Relaxed structures: CuBC4N4

In CuBC4N4, one Cu atom in 4 was replaced by Al, Ga or Bi. All runs used one cell of 40 atoms, in which the atoms and the lattice relaxed.

CuBC4N4 (P-43m), relaxed in r2SCAN+D4:
{"group": "P-43m", "cell": {"a": 5.371}, "sites": [["B", "1b", 0.5, 0.5, 0.5], ["C", "4e", 0.3302, 0.3302, 0.6698], ["Cu", "1a", 0, 0, 0], ["N", "4e", 0.2064, 0.2064, 0.7936]]}

CuBC4N4 (P-43m), relaxed in HSEsol:
{"group": "P-43m", "cell": {"a": 5.387}, "sites": [["B", "1b", 0.5, 0.5, 0.5], ["C", "4e", 0.3309, 0.3309, 0.6691], ["Cu", "1a", 0, 0, 0], ["N", "4e", 0.2081, 0.2081, 0.7919]]}

Al substituting for Cu in CuBC4N4 (P-43m), 1 in 4, spin-polarized, relaxed in r2SCAN:
{"group": "I-43m", "cell": {"a": 10.723}, "sites": [["Al", "2a", 0, 0, 0], ["B", "8c", 0.2463, 0.2463, 0.7537], ["C", "8c", 0.1616, 0.1616, 0.8384], ["C", "24g", 0.1624, 0.3325, 0.6675], ["Cu", "6b", 0, 0, 0.5], ["N", "8c", 0.0984, 0.0984, 0.9016], ["N", "24g", 0.102, 0.3954, 0.6046]]}

Al substituting for Cu in CuBC4N4 (P-43m), 1 in 4, spin-polarized, relaxed in PBEsol:
{"group": "I-43m", "cell": {"a": 10.705}, "sites": [["Al", "2a", 0, 0, 0], ["B", "8c", 0.2473, 0.2473, 0.7527], ["C", "8c", 0.1626, 0.1626, 0.8374], ["C", "24g", 0.1631, 0.3333, 0.6667], ["Cu", "6b", 0, 0, 0.5], ["N", "8c", 0.0989, 0.0989, 0.9011], ["N", "24g", 0.1016, 0.3965, 0.6035]]}

Al substituting for Cu in CuBC4N4 (P-43m), 1 in 4, spin-polarized, relaxed in r2SCAN+D4:
{"group": "I-43m", "cell": {"a": 10.697}, "sites": [["Al", "2a", 0, 0, 0], ["B", "8c", 0.2465, 0.2465, 0.7535], ["C", "8c", 0.1618, 0.1618, 0.8382], ["C", "24g", 0.1625, 0.3327, 0.6673], ["Cu", "6b", 0, 0, 0.5], ["N", "8c", 0.0984, 0.0984, 0.9016], ["N", "24g", 0.1019, 0.3957, 0.6043]]}

Al substituting for Cu in CuBC4N4 (P-43m), 1 in 4, spin-polarized, relaxed in HSEsol:
{"group": "I-43m", "cell": {"a": 10.716}, "sites": [["Al", "2a", 0, 0, 0], ["B", "8c", 0.2458, 0.2458, 0.7542], ["C", "8c", 0.1613, 0.1613, 0.8387], ["C", "24g", 0.1623, 0.3318, 0.6682], ["Cu", "6b", 0, 0, 0.5], ["N", "8c", 0.0984, 0.0984, 0.9016], ["N", "24g", 0.1023, 0.3945, 0.6055]]}

Ga substituting for Cu in CuBC4N4 (P-43m), 1 in 4, spin-polarized, relaxed in r2SCAN:
{"group": "I-43m", "cell": {"a": 10.747}, "sites": [["B", "8c", 0.2478, 0.2478, 0.7522], ["C", "8c", 0.1633, 0.1633, 0.8367], ["C", "24g", 0.1637, 0.3337, 0.6663], ["Cu", "6b", 0, 0, 0.5], ["Ga", "2a", 0, 0, 0], ["N", "8c", 0.1003, 0.1003, 0.8997], ["N", "24g", 0.1024, 0.396, 0.604]]}

Ga substituting for Cu in CuBC4N4 (P-43m), 1 in 4, spin-polarized, relaxed in PBEsol:
{"group": "I-43m", "cell": {"a": 10.726}, "sites": [["B", "8c", 0.2486, 0.2486, 0.7514], ["C", "8c", 0.164, 0.164, 0.836], ["C", "24g", 0.1643, 0.3343, 0.6657], ["Cu", "6b", 0, 0, 0.5], ["Ga", "2a", 0, 0, 0], ["N", "8c", 0.1006, 0.1006, 0.8994], ["N", "24g", 0.102, 0.397, 0.603]]}

Ga substituting for Cu in CuBC4N4 (P-43m), 1 in 4, spin-polarized, relaxed in r2SCAN+D4:
{"group": "I-43m", "cell": {"a": 10.72}, "sites": [["B", "8c", 0.248, 0.248, 0.752], ["C", "8c", 0.1635, 0.1635, 0.8365], ["C", "24g", 0.1638, 0.3338, 0.6662], ["Cu", "6b", 0, 0, 0.5], ["Ga", "2a", 0, 0, 0], ["N", "8c", 0.1003, 0.1003, 0.8997], ["N", "24g", 0.1023, 0.3962, 0.6038]]}

Bi substituting for Cu in CuBC4N4 (P-43m), 1 in 4, relaxed in r2SCAN:
40
Lattice="5.3306 5.9507 5.4833 -4.9135 5.5377 -5.4839 -5.329 -5.9513 5.4827" pbc="T T T"
C -3.283 3.611 -2.01
N -3.873 4.343 -1.341
Cu 0.211 5.746 0.071
Cu -5.123 -0.204 0.215
Bi -0.004 -0.001 0.571
N -1.019 4.663 1.14
N -4.152 1.148 1.163
N -0.527 9.383 1.442
N 0.938 2.103 1.451
C -3.416 1.891 1.652
C -1.667 3.9 1.716
C -6.454 3.763 1.787
C 1.792 2.622 2.025
C -1.379 8.863 2.019
B -2.544 2.866 2.55
B -2.525 8.143 2.829
C -1.639 1.934 3.472
C -3.585 3.644 3.464
C -3.739 -2.26 3.671
C -6.502 1.846 3.67
C 2.195 4.3 3.847
C -1.779 7.186 3.843
N -5.866 -4.557 4.137
N -1.051 1.201 4.144
N -4.38 4.154 4.131
N -4.213 -1.467 4.362
N -6.024 1.055 4.36
N 1.521 4.902 4.562
N -1.106 6.586 4.559
Cu -0.006 0.003 5.257
N -1.024 -1.133 6.466
N 1.015 1.136 6.466
N -3.891 0.88 6.624
N -0.763 4.399 6.652
C -1.498 3.655 7.14
C -3.245 1.644 7.201
C 1.535 1.775 7.271
B -2.372 2.68 8.037
B -2.389 -2.608 8.315
C -1.332 1.904 8.954

Bi substituting for Cu in CuBC4N4 (P-43m), 1 in 4, relaxed in PBEsol:
40
Lattice="5.2964 5.8648 5.5272 -4.9496 5.5158 -5.525 -5.2984 -5.8626 5.5271" pbc="T T T"
C -3.339 3.643 -2.009
N -3.919 4.358 -1.3
Cu 0.174 5.692 0.068
Cu -5.125 -0.172 0.16
Bi -0.003 -0.001 0.431
N -4.109 1.096 1.141
N -1.001 4.596 1.141
N 0.917 1.987 1.506
N -0.578 9.395 1.503
C -3.363 1.818 1.661
C -1.634 3.823 1.734
C -6.491 3.753 1.833
C 1.78 2.518 2.073
C -1.44 8.865 2.073
B -2.508 2.793 2.57
B -2.574 8.122 2.875
C -1.619 1.881 3.52
C -3.566 3.577 3.451
C -3.728 -2.195 3.725
C -6.525 1.853 3.727
C 2.142 4.209 3.872
C -1.801 7.176 3.874
N -4.376 4.108 4.097
N -1.038 1.166 4.228
N -4.211 -1.406 4.426
N -6.04 1.064 4.427
N 1.435 4.801 4.575
N -1.092 6.584 4.576
Cu -0.004 0.003 5.356
N -1.017 -1.118 6.549
N 1.009 1.121 6.55
N -3.952 0.927 6.668
N -0.846 4.427 6.668
C -1.595 3.707 7.189
C -3.321 1.701 7.262
C 1.533 1.769 7.359
B -2.45 2.733 8.098
B -2.385 -2.6 8.4
C -1.391 1.951 8.979
N -0.578 1.42 9.623
